Relaxed structures: SnPS3

In a sheet of SnPS3, every Sn atom was replaced by Si or Pb. Each began in the structure of SnPS3, and the atoms and the in-plane lattice relaxed within its symmetry.

A sheet of SiPS3, unstable to distortion according to a learned potential, relaxed in PBE (Quantum ESPRESSO):
10
Lattice="3.1405 5.4396 0 -6.2811 0 0 0 0 16.2183" pbc="T T F"
S -0.693 1.791 6.352
S 1.936 3.944 6.352
S -1.243 5.144 6.352
P 0 3.626 6.987
Si 0 0 7.82
Si -3.141 1.813 8.398
P 0 3.626 9.231
S -2.448 0.022 9.866
S -5.038 2.109 9.866
S -1.936 3.309 9.866

A sheet of PbPS3, relaxed in PBE (Quantum ESPRESSO):
10
Lattice="3.363 5.825 0 -6.7261 0 0 0 0 16.4273" pbc="T T F"
S -0.604 2.015 6.501
S 1.92 4.294 6.501
S -1.316 5.34 6.501
P 0 3.883 7.086
Pb -3.363 1.942 7.73
Pb 0 0 8.697
P 0 3.883 9.341
S 1.316 2.426 9.926
S -1.92 3.472 9.926
S 0.604 5.751 9.926

A sheet of PbPS3, held on the lattice of SnPS3, relaxed in PBE (Quantum ESPRESSO):
10
Lattice="3.3311 5.7697 0 -6.6623 0 0 0 0 16.3653" pbc="T T F"
S -0.571 1.971 6.468
S 1.91 4.29 6.468
S -1.339 5.278 6.468
P 0 3.846 7.053
Pb -3.331 1.923 7.658
Pb 0 0 8.708
P 0 3.846 9.312
S 1.339 2.414 9.898
S -1.91 3.403 9.898
S 0.571 5.722 9.898
